Relaxed structures: BaSr2Pd2

Films of BaSr2Pd2 were cut with (100) or (110) faces. Each has the bulk's composition, and bare surfaces. Indices refer to the conventional cell of the ordered crystal (Cmc21). The in-plane lattice was held at the bulk's, and all atoms relaxed.

BaSr2Pd2 (Cmc21), relaxed in PBEsol:
{"group": "Cmc2_1", "cell": {"a": 4.471, "b": 23.292, "c": 6.287}, "sites": [["Ba", "4a", 0, 0.1071, 0.9999], ["Pd", "4a", 0, 0.1528, 0.5053], ["Pd", "4a", 0, 0.3246, 0.2688], ["Sr", "4a", 0, 0.2715, 0.7785], ["Sr", "4a", 0, 0.436, 0.0056]]}

BaSr2Pd2 (Cmc21), relaxed in r2SCAN+D3(BJ)-ATM:
{"group": "Cmc2_1", "cell": {"a": 4.517, "b": 23.508, "c": 6.357}, "sites": [["Ba", "4a", 0, 0.1065, 0.9989], ["Pd", "4a", 0, 0.1538, 0.5036], ["Pd", "4a", 0, 0.3236, 0.2709], ["Sr", "4a", 0, 0.2713, 0.7793], ["Sr", "4a", 0, 0.4353, 0.0055]]}

The (100) surface of BaSr2Pd2 (Cmc21), 8.9 Å film, relaxed in r2SCAN:
40
Lattice="6.4097 0 0 0 23.6904 0 0 0 19.7058" pbc="T T F"
Sr 3.444 1.733 6.268
Ba 3.228 9.337 6.314
Ba 0.024 14.353 6.314
Sr 0.24 21.957 6.268
Sr 1.559 5.499 6.527
Sr 4.764 18.191 6.527
Pd 4.97 4.31 6.655
Pd 0.001 8.265 6.742
Pd 3.206 15.426 6.742
Pd 1.765 19.38 6.655
Ba 0.032 2.483 8.632
Pd 3.175 3.664 8.606
Pd 6.38 20.026 8.606
Ba 3.237 21.208 8.632
Pd 1.803 7.719 8.741
Pd 5.007 15.971 8.741
Sr 4.897 6.491 8.81
Sr 1.693 17.199 8.81
Sr 0.069 10.3 8.874
Sr 3.274 13.39 8.874
Sr 3.274 1.545 10.832
Sr 0.069 22.145 10.832
Sr 1.693 5.354 10.896
Sr 4.897 18.336 10.896
Pd 5.007 4.126 10.964
Pd 1.803 19.564 10.964
Pd 6.38 8.181 11.1
Ba 3.237 9.363 11.074
Ba 0.032 14.328 11.074
Pd 3.175 15.509 11.1
Pd 3.206 3.581 12.964
Pd 0.001 20.11 12.964
Pd 1.765 7.535 13.051
Pd 4.97 16.156 13.051
Sr 4.764 6.346 13.178
Sr 1.559 17.344 13.178
Ba 0.024 2.508 13.391
Sr 0.24 10.112 13.438
Sr 3.444 13.579 13.438
Ba 3.228 21.182 13.391

The (100) surface of BaSr2Pd2 (Cmc21), 8.9 Å film, relaxed in PBEsol:
40
Lattice="6.2868 0 0 0 23.2924 0 0 0 19.7058" pbc="T T F"
Sr 3.364 1.693 6.314
Sr 0.22 21.599 6.314
Ba 3.175 9.187 6.394
Ba 0.031 14.105 6.394
Sr 1.55 5.419 6.562
Sr 4.693 17.874 6.562
Pd 4.875 4.243 6.688
Pd 1.732 19.049 6.688
Pd 6.28 8.165 6.79
Pd 3.136 15.128 6.79
Ba 0.036 2.452 8.639
Pd 3.117 3.586 8.632
Pd 6.26 19.707 8.632
Ba 3.179 20.84 8.639
Sr 4.806 6.394 8.827
Pd 1.755 7.611 8.784
Pd 4.898 15.682 8.784
Sr 1.663 16.898 8.827
Sr 0.064 10.175 8.911
Sr 3.207 13.118 8.911
Sr 3.207 1.472 10.795
Sr 0.064 21.821 10.795
Pd 4.898 4.036 10.922
Sr 1.663 5.252 10.879
Sr 4.806 18.04 10.879
Pd 1.755 19.257 10.922
Pd 6.26 8.061 11.074
Ba 3.179 9.194 11.067
Ba 0.036 14.099 11.067
Pd 3.117 15.232 11.074
Pd 3.136 3.481 12.915
Pd 6.28 19.811 12.915
Pd 1.732 7.403 13.018
Pd 4.875 15.889 13.018
Sr 4.693 6.228 13.144
Sr 1.55 17.065 13.144
Ba 0.031 2.459 13.312
Ba 3.175 20.834 13.312
Sr 0.22 9.953 13.392
Sr 3.364 13.339 13.392

The (110) surface of BaSr2Pd2 (Cmc21), 13.2 Å film, relaxed in r2SCAN:
30
Lattice="6.4097 0 0 0 12.0609 0 0 0 25.6095" pbc="T T F"
Sr 0.183 10.92 6.443
Sr 4.765 7.34 7.217
Pd 1.732 8.519 7.194
Ba 0.086 3.555 7.462
Pd 3.225 4.68 7.802
Ba 3.187 10.568 8.92
Pd 6.327 9.43 9.048
Sr 1.723 6.654 9.632
Pd 5.05 5.439 9.705
Sr 3.296 2.885 10.155
Sr 0.045 11.893 10.925
Pd 1.69 9.289 11.379
Sr 4.977 8.043 11.602
Pd 3.281 5.273 12.084
Ba 0.008 4.186 12.26
Ba 3.213 11.303 13.35
Pd 0.076 10.216 13.525
Sr 1.773 7.446 14.008
Pd 4.895 6.2 14.23
Sr 3.25 3.596 14.685
Sr 0.092 0.543 15.454
Pd 1.845 10.05 15.905
Sr 4.928 8.835 15.978
Pd 3.122 6.059 16.561
Ba 6.391 4.921 16.689
Pd 0.02 10.809 17.808
Ba 3.291 11.934 18.148
Pd 4.937 6.97 18.416
Sr 1.56 8.149 18.393
Sr 3.388 4.569 19.167

The (110) surface of BaSr2Pd2 (Cmc21), 13.2 Å film, relaxed in PBEsol:
30
Lattice="6.2868 0 0 0 11.8588 0 0 0 25.6095" pbc="T T F"
Sr 0.178 10.797 6.577
Sr 4.693 7.228 7.277
Pd 1.697 8.39 7.271
Ba 0.085 3.524 7.557
Pd 3.147 4.598 7.861
Ba 3.141 10.381 8.999
Pd 6.205 9.296 9.123
Sr 1.69 6.547 9.684
Pd 4.94 5.34 9.762
Sr 3.231 2.792 10.174
Sr 0.047 11.738 10.964
Pd 1.65 9.159 11.402
Sr 4.87 7.92 11.631
Pd 3.222 5.15 12.081
Ba 0.021 4.114 12.259
Ba 3.165 11.115 13.35
Pd 0.078 10.08 13.529
Sr 1.727 7.31 13.978
Pd 4.793 6.071 14.208
Sr 3.19 3.492 14.645
Sr 0.088 0.579 15.436
Pd 1.796 9.89 15.848
Sr 4.833 8.683 15.926
Pd 3.061 5.934 16.486
Ba 6.284 4.849 16.611
Pd 0.004 10.631 17.748
Ba 3.229 11.706 18.052
Pd 4.84 6.84 18.339
Sr 1.55 8.002 18.332
Sr 3.321 4.432 19.032

The (110) surface of BaSr2Pd2 (Cmc21), 13.2 Å film, relaxed in r2SCAN+D3(BJ)-ATM:
30
Lattice="6.3569 0 0 0 11.9681 0 0 0 25.6095" pbc="T T F"
Sr 0.183 10.836 6.448
Sr 4.731 7.272 7.22
Pd 1.718 8.43 7.202
Ba 0.085 3.505 7.471
Pd 3.192 4.63 7.811
Ba 3.164 10.494 8.926
Pd 6.273 9.353 9.063
Sr 1.706 6.593 9.648
Pd 5.009 5.394 9.722
Sr 3.267 2.841 10.166
Sr 0.046 11.817 10.928
Pd 1.689 9.213 11.386
Sr 4.928 7.986 11.607
Pd 3.245 5.228 12.09
Ba 0.014 4.136 12.268
Ba 3.192 11.234 13.341
Pd 0.066 10.142 13.52
Sr 1.75 7.384 14.002
Pd 4.867 6.157 14.224
Sr 3.224 3.553 14.681
Sr 0.088 0.561 15.443
Pd 1.83 9.976 15.887
Sr 4.884 8.777 15.961
Pd 3.094 6.017 16.547
Ba 6.342 4.876 16.684
Pd 0.013 10.74 17.799
Ba 3.264 11.865 18.139
Pd 4.897 6.94 18.407
Sr 1.553 8.097 18.389
Sr 3.362 4.533 19.161
